Computed properties of YAuSn2S4 (P2/m)

YAuSn2S4 was built from YAgSn2S4 (P2/m) by replacing Ag by Au.

Method
r2SCAN: meta-GGA DFT (VASP), gave the structure
PBEsol: plane-wave DFT (VASP), relaxed for itself
SevenNet-l3i5: machine-learned potential, relaxed for itself

Computing times, on virtual CPUs of a shared Intel Xeon server
Method | k-points | One run
r2SCAN (VASP) | 4×6×4 | not given
r2SCAN (GPAW) | 4×6×4 | 2.2 min on 8 CPUs
PBEsol (VASP) | 4×6×4 | not given
LAK (VASP) | 4×6×4 | not given
HSE06 (VASP) | 3×4×3 | not given
SevenNet-l3i5 | n/a | under 1 s on 1 CPU
One run is the wall time to compute the 8-atom cell from scratch, at fixed geometry with those k-points, plus any analysis of its bands, orbitals and charges, which differs between methods. Semilocal runs correct the energies, forces and stresses of HSE06 (VASP) for a coarse k-mesh, and a single run's time leaves them out.

A machine-learned potential finds that this structure, once disturbed, distorts and gains at least 102 meV per atom. The formation energy's elemental references include the S8 molecule.

Properties
Method | Formation energy (eV/atom) | Volume per atom (Å³)
r2SCAN | −0.800 | 23.01
PBEsol | −0.748 | 22.10
SevenNet-l3i5 | −0.688 | 23.29

It has no band gap in r2SCAN.

Stability
At 0 K, SevenNet-l3i5 finds it unstable, with imaginary vibration at the zone centre (down to 91i cm⁻¹).

Structure
The crystal is monoclinic (P2/m). Its primitive cell in extended XYZ format, in Å:
8
Lattice="6.9636 0 -0.1167 0 3.9744 0 -2.506 0 6.6931" pbc="T T T"
S 0.013 0 5.013
S 4.445 0 1.563
S 1.114 1.987 1.474
S 3.343 1.987 5.102
Y 3.482 1.987 -0.058
Au 0 0 0
Sn -1.253 1.987 3.347
Sn 2.229 0 3.288

Y has 6 S at 2.74 to 2.82 Å; Sn has 6 S at 2.81 to 3.02 Å; Au has 6 S at 2.71 to 3.03 Å.